Trigonal SrMg2CaH8 from first principles

This crystal was derived from SrMg2FeH8 (P-3m1) by replacing Fe by Ca.

How was it computed?
GPAW relaxed the cell in PBE, with GPAW's PBE PAW data sets, plane waves to 550 eV, Gaussian smearing of 0.02 eV. That geometry also served for the hybrid HSE03 (VASP) and TASK (GPAW). A copy was also relaxed with the machine-learned potential PET-OMat-S.

Computing times, on virtual CPUs of a shared server
Method | k-points | One run
PBE (GPAW) | 7×7×4 | 2.3 min on 2 CPUs
TASK (GPAW) | 7×7×4 | 11 min on 2 CPUs
HSE03 (VASP) | 4×4×2 | not given
PET-OMat-S | n/a | under 1 s on 1 CPU
One run is the wall time to compute the 12-atom cell from scratch, at fixed geometry with those k-points, plus any analysis of its bands, orbitals and charges, which differs between methods.

An atom moved by 2.4 Å as the cell relaxed, so its bonds may not be those that it was built with. A machine-learned potential finds that this structure, once disturbed, distorts and gains at least 82 meV per atom.

Where are the atoms?
data_SrMg2CaH8
_symmetry_space_group_name_H-M 'P-3m1'
_symmetry_Int_Tables_number 164
_cell_length_a 5.64
_cell_length_b 5.64
_cell_length_c 7.259
_cell_angle_alpha 90
_cell_angle_beta 90
_cell_angle_gamma 120
loop_
_atom_site_label
_atom_site_fract_x
_atom_site_fract_y
_atom_site_fract_z
H1 0.3106 0.1553 0.2498
H2 0.3333 0.6667 0.0779
Mg1 0.6667 0.3333 0.1703
Ca1 0 0 0
Sr1 0 0 0.5

Sr has 6 H at 2.37 Å; Ca has 6 H at 2.36 Å; Mg has 4 H at 1.80 to 1.83 Å.

What is known of its stability?
At 0 K, PET-OMat-S finds it unstable against strain.

What does the calculation predict?
Property | Method and value
Band gap (eV) | PBE gives 2.52, HSE03 gives 3.25, TASK gives 4.62
Formation energy (eV/atom) | PBE gives −0.209, PET-OMat-S gives −0.222
Volume per atom (Å³) | PBE gives 16.66, PET-OMat-S gives 16.69
Harmonic-mean electron mass (m_e) | PBE gives 0.636

In PBE the gap is direct; the valence edge is mainly H s. Local-orbital LDA in the program SIESTA disagrees on the formation energy, giving −0.375 eV/atom.